TiSn2NbSe3S5 (Pm)

This crystal was built from TiSn2TaS8 (P2/m; itself made from SnS2 by substitution) by replacing 37.5% of the S by Se in an ordered pattern, then replacing Ta by Nb.

VASP relaxed the cell in r2SCAN+D3(BJ), with PBE PAW potentials (S, Ti_sv, Se, Nb_sv, Sn_d), a 500 eV cutoff, Gaussian smearing of 0.1 eV. A copy was also relaxed with rev-vdW-DF2 (VASP).

Computing times, on virtual CPUs of a shared Intel Xeon server
Method | k-points | One run
r2SCAN+D3(BJ) (VASP) | 5×8×2 | not given
r2SCAN+D3(BJ) (GPAW) | 5×8×2 | 3.7 min on 8 CPUs
rev-vdW-DF2 (VASP) | 5×8×2 | not given
MS-PBEl (VASP) | 5×8×2 | not given
PBEsol+DMFT (w2dynamics) | 10×6×4 | not given
One run is the wall time to compute the 12-atom cell from scratch, at fixed geometry with those k-points, plus any analysis of its bands, orbitals and charges, which differs between methods. DMFT's k-points and times are for primitive cells, which can have fewer atoms, and one run covers its bands and all the iterations of its loop.

The formation energy's elemental references include the S8 molecule. The density of states is a broadened average over interpolated bands, and can be 20% or more from the value at the Fermi level itself.

data_TiSn2NbSe3S5
_symmetry_space_group_name_H-M 'Pm'
_symmetry_Int_Tables_number 6
_cell_length_a 5.95
_cell_length_b 3.579
_cell_length_c 12.919
_cell_angle_alpha 90
_cell_angle_beta 90.59
_cell_angle_gamma 90
loop_
_atom_site_label
_atom_site_fract_x
_atom_site_fract_y
_atom_site_fract_z
S1 0.7516 0 0.4089
Se1 0.2575 0.5 0.3501
Se2 0.7192 0.5 0.6633
S2 0.2036 0 0.5771
S3 0.7751 0 0.9276
S4 0.2464 0.5 0.8431
S5 0.779 0.5 0.1583
Se3 0.2789 0 0.0729
Ti1 0.0019 0.5 0.9984
Sn1 0.0286 0 0.24
Sn2 0.0105 0 0.757
Nb1 0.9477 0.5 0.5031

Property | r2SCAN+D3(BJ) | rev-vdW-DF2
Formation energy (eV/atom) | −0.849 | −0.763
Volume per atom (Å³) | 22.92 | 22.96
Density of states within 0.4 eV of E_F (states/eV per atom) | 0.24 | 0.30

It has no band gap in r2SCAN+D3(BJ). Dynamical mean-field theory (PBEsol+DMFT in w2dynamics; U = 3 eV and J = 0.48 eV on Nb d; U = 3.7 eV and J = 0.57 eV on Ti d; a static U of 3 eV on S p and 3 eV on Se p) describes the paramagnet at 600 K. Such results depend on U and J, and some true Mott insulators stay metals. The paramagnet is a Fermi liquid. It has a mass enhancement of 1.1 and no large unscreened d moment.